Relaxed structures: Ag2In

One point defect at a time was put into Ag2In: Ag vacancy (site 3 of 4); In vacancy (site 3 of 3). The perfect cell has 48 atoms. Its lattice was held, and the atoms relaxed.

Ag2In (P-6m2), relaxed in r2SCAN:
{"group": "P-6m2", "cell": {"a": 3.087, "c": 28.202}, "sites": [["Ag", "2g", 0, 0, 0.3356], ["Ag", "2h", "1/3", "2/3", 0.0854], ["Ag", "2h", "1/3", "2/3", 0.2554], ["Ag", "2h", "1/3", "2/3", 0.4156], ["In", "1a", 0, 0, 0], ["In", "1b", 0, 0, 0.5], ["In", "2g", 0, 0, 0.1709]]}

Ag2In (P-6m2), relaxed in PBEsol:
{"group": "P-6m2", "cell": {"a": 3.054, "c": 27.815}, "sites": [["Ag", "2g", 0, 0, 0.3356], ["Ag", "2h", "1/3", "2/3", 0.0854], ["Ag", "2h", "1/3", "2/3", 0.2552], ["Ag", "2h", "1/3", "2/3", 0.4159], ["In", "1a", 0, 0, 0], ["In", "1b", 0, 0, 0.5], ["In", "2g", 0, 0, 0.171]]}

A neutral Ag vacancy (site 3 of 4) in Ag2In (P-6m2), 48-atom cell, relaxed in r2SCAN:
{"group": "P3m1", "cell": {"a": 6.174, "c": 28.202}, "sites": [["Ag", "1a", 0, 0, 0.6637], ["Ag", "1c", "2/3", "1/3", 0.0863], ["Ag", "1c", "2/3", "1/3", 0.2561], ["Ag", "1c", "2/3", "1/3", 0.4152], ["Ag", "1c", "2/3", "1/3", 0.5832], ["Ag", "1c", "2/3", "1/3", 0.744], ["Ag", "1c", "2/3", "1/3", 0.915], ["Ag", "3d", 0.0004, 0.5002, 0.6634], ["Ag", "3d", 0.1637, 0.3274, 0.4135], ["Ag", "3d", 0.1639, 0.3278, 0.2579], ["Ag", "3d", 0.1659, 0.3319, 0.5832], ["Ag", "3d", 0.1663, 0.3326, 0.0864], ["Ag", "3d", 0.1668, 0.3336, 0.9151], ["Ag", "3d", 0.1669, 0.3339, 0.7441], ["Ag", "3d", 0.501, 0.002, 0.3358], ["In", "1a", 0, 0, 0.0008], ["In", "1a", 0, 0, 0.173], ["In", "1a", 0, 0, 0.498], ["In", "1a", 0, 0, 0.829], ["In", "3d", 0, 0.5, 0.8291], ["In", "3d", 0.001, 0.5005, 0.4987], ["In", "3d", 0.0011, 0.5005, 0.1722], ["In", "3d", 0.5, 0, 0.0008]]}

A neutral Ag vacancy (site 3 of 4) in Ag2In (P-6m2), 48-atom cell, relaxed in PBEsol:
{"group": "P3m1", "cell": {"a": 6.108, "c": 27.815}, "sites": [["Ag", "1a", 0, 0, 0.6637], ["Ag", "1c", "2/3", "1/3", 0.0864], ["Ag", "1c", "2/3", "1/3", 0.2559], ["Ag", "1c", "2/3", "1/3", 0.4154], ["Ag", "1c", "2/3", "1/3", 0.583], ["Ag", "1c", "2/3", "1/3", 0.7443], ["Ag", "1c", "2/3", "1/3", 0.9149], ["Ag", "3d", 0.0003, 0.5001, 0.6634], ["Ag", "3d", 0.1638, 0.3277, 0.4138], ["Ag", "3d", 0.164, 0.3279, 0.2576], ["Ag", "3d", 0.166, 0.3321, 0.583], ["Ag", "3d", 0.1663, 0.3327, 0.0865], ["Ag", "3d", 0.1668, 0.3336, 0.915], ["Ag", "3d", 0.1669, 0.3339, 0.7443], ["Ag", "3d", 0.5007, 0.0014, 0.3358], ["In", "1a", 0, 0, 0.0007], ["In", "1a", 0, 0, 0.173], ["In", "1a", 0, 0, 0.4982], ["In", "1a", 0, 0, 0.8289], ["In", "3d", 0, 0.5, 0.8289], ["In", "3d", 0.001, 0.5005, 0.4987], ["In", "3d", 0.0011, 0.5005, 0.1724], ["In", "3d", 0.5, 0, 0.0008]]}

A neutral In vacancy (site 3 of 3) in Ag2In (P-6m2), 48-atom cell, relaxed in r2SCAN:
{"group": "P-6", "cell": {"a": 6.174, "c": 28.202}, "sites": [["Ag", "2h", "1/3", "2/3", 0.086], ["Ag", "2h", "1/3", "2/3", 0.2573], ["Ag", "2h", "1/3", "2/3", 0.4176], ["Ag", "2i", "2/3", "1/3", 0.3376], ["Ag", "6l", 0.1659, 0.3319, 0.3378], ["Ag", "6l", 0.3331, 0.1666, 0.0857], ["Ag", "6l", 0.334, 0.1671, 0.2572], ["Ag", "6l", 0.3421, 0.1711, 0.4184], ["In", "1e", "2/3", "1/3", 0], ["In", "2i", "2/3", "1/3", 0.1717], ["In", "3j", 0.1668, 0.3336, 0], ["In", "3k", 0.1653, 0.331, 0.5], ["In", "6l", 0.1666, 0.3332, 0.1721]]}

A neutral In vacancy (site 3 of 3) in Ag2In (P-6m2), 48-atom cell, relaxed in PBEsol:
{"group": "P-6", "cell": {"a": 6.108, "c": 27.815}, "sites": [["Ag", "2h", "1/3", "2/3", 0.086], ["Ag", "2h", "1/3", "2/3", 0.257], ["Ag", "2h", "1/3", "2/3", 0.4175], ["Ag", "2i", "2/3", "1/3", 0.3375], ["Ag", "6l", 0.1657, 0.3316, 0.3377], ["Ag", "6l", 0.3332, 0.1666, 0.0858], ["Ag", "6l", 0.3337, 0.1669, 0.2569], ["Ag", "6l", 0.3415, 0.1709, 0.4185], ["In", "1e", "2/3", "1/3", 0], ["In", "2i", "2/3", "1/3", 0.1718], ["In", "3j", 0.1667, 0.8333, 0], ["In", "3k", 0.1651, 0.3311, 0.5], ["In", "6l", 0.1666, 0.3333, 0.1722]]}
